Relaxed structures: Mo2CoS4

Biaxial strain was applied to Mo2CoS4 in the (010) plane. Positive strain is tensile. The atoms and the rest of the lattice relaxed, so that the only stress is the imposed one.

Mo2CoS4 (C2/m), -1% biaxial strain in the (010) plane, relaxed in PBE:
{"group": "C2/m", "cell": {"a": 12.261, "b": 3.223, "c": 5.861, "beta": 114.71}, "sites": [["Co", "2a", 0, 0, 0], ["Mo", "4i", 0.2386, 0.5, 0.6828], ["S", "4i", 0.097, 0, 0.4288], ["S", "4i", 0.1315, 0.5, 0.9759]]}

Mo2CoS4 (C2/m), +1% biaxial strain in the (010) plane, relaxed in PBE:
{"group": "C2/m", "cell": {"a": 12.509, "b": 3.184, "c": 5.979, "beta": 114.71}, "sites": [["Co", "2a", 0, 0, 0], ["Mo", "4i", 0.2396, 0.5, 0.6819], ["S", "4i", 0.099, 0, 0.428], ["S", "4i", 0.1322, 0.5, 0.9773]]}

Mo2CoS4 (C2/m), +2% biaxial strain in the (010) plane, relaxed in PBE:
{"group": "C2/m", "cell": {"a": 12.633, "b": 3.165, "c": 6.038, "beta": 114.71}, "sites": [["Co", "2a", 0, 0, 0], ["Mo", "4i", 0.2402, 0.5, 0.6814], ["S", "4i", 0.1001, 0, 0.4279], ["S", "4i", 0.1325, 0.5, 0.9782]]}

Mo2CoS4 (C2/m), +2% biaxial strain in the (010) plane, other dimensions held, relaxed in PBE:
{"group": "C2/m", "cell": {"a": 12.633, "b": 3.202, "c": 6.038, "beta": 114.71}, "sites": [["Co", "2a", 0, 0, 0], ["Mo", "4i", 0.24, 0.5, 0.6811], ["S", "4i", 0.1006, 0, 0.4288], ["S", "4i", 0.1325, 0.5, 0.9792]]}
